Computed properties of Sn2HfGe3Si2O16 (Pmm2)

Sn2HfGe3Si2O16 was modelled from SnGe2SiO8 (Imm2; itself made from SiO2 by substitution) by replacing 25% of the Ge by Hf in an ordered pattern.

The geometry is from PBEsol (VASP, 520 eV cutoff) under symmetry constraints. Single-point runs followed with the hybrid HSE06@PBE (GPAW). Values from the machine-learned potential MACE-MPA-0 follow a separate relaxation.

Computing times, on virtual CPUs of a shared server
Method | k-points | One run
PBEsol (VASP) | 4×4×4 | not given
HSE06@PBE (GPAW) | 2×2×2 | 5.1 min on 4 CPUs
MACE-MPA-0 | n/a | 1 s on 1 CPU
One run is the wall time to compute the 24-atom cell from scratch, at fixed geometry with those k-points, plus any analysis of its bands, orbitals and charges, which differs between methods.

The crystal is orthorhombic (Pmm2). Its primitive cell in extended XYZ format, in Å:
24
Lattice="5.9245 0 0 0 0 6.3407 0 -6.4423 0" pbc="T T T"
O 0.101 -4.372 0
O 3.025 -1.219 3.17
O 4.439 0 1.389
O 1.578 -3.221 4.477
O 0.101 -2.071 0
O 3.025 -5.224 3.17
O 1.578 -3.221 1.863
O 4.439 0 4.952
O 5.844 -1.162 3.17
O 2.894 -4.389 0
O 1.464 0 1.347
O 4.359 -3.221 4.458
O 2.894 -2.053 0
O 5.844 -5.281 3.17
O 4.359 -3.221 1.882
O 1.464 0 4.994
Si 4.418 0 3.17
Si 1.513 -3.221 0
Hf 5.899 0 0
Ge 2.966 -3.221 3.17
Ge 4.433 -3.221 0
Ge 1.495 0 3.17
Sn 2.954 0 0
Sn 0.011 -3.221 3.17

Property | PBEsol | HSE06@PBE | MACE-MPA-0
Band gap (eV) | 1.78 | 3.64 | n/a
Formation energy (eV/atom) | −2.172 | n/a | −2.190
Volume per atom (Å³) | 10.08 | n/a | 10.32
Bulk modulus (GPa) | n/a | n/a | 210

In PBEsol the gap is direct in this ordered cell; the valence edge is mainly O p; the conduction edge is mainly Ge s and O s.

At 0 K, MACE-MPA-0 finds no imaginary vibration at the zone centre. Its PBEsol energy of mixing from SnGe2SiO8 and SnHf2SiO8 in the Imm2 structure is +19 meV/atom.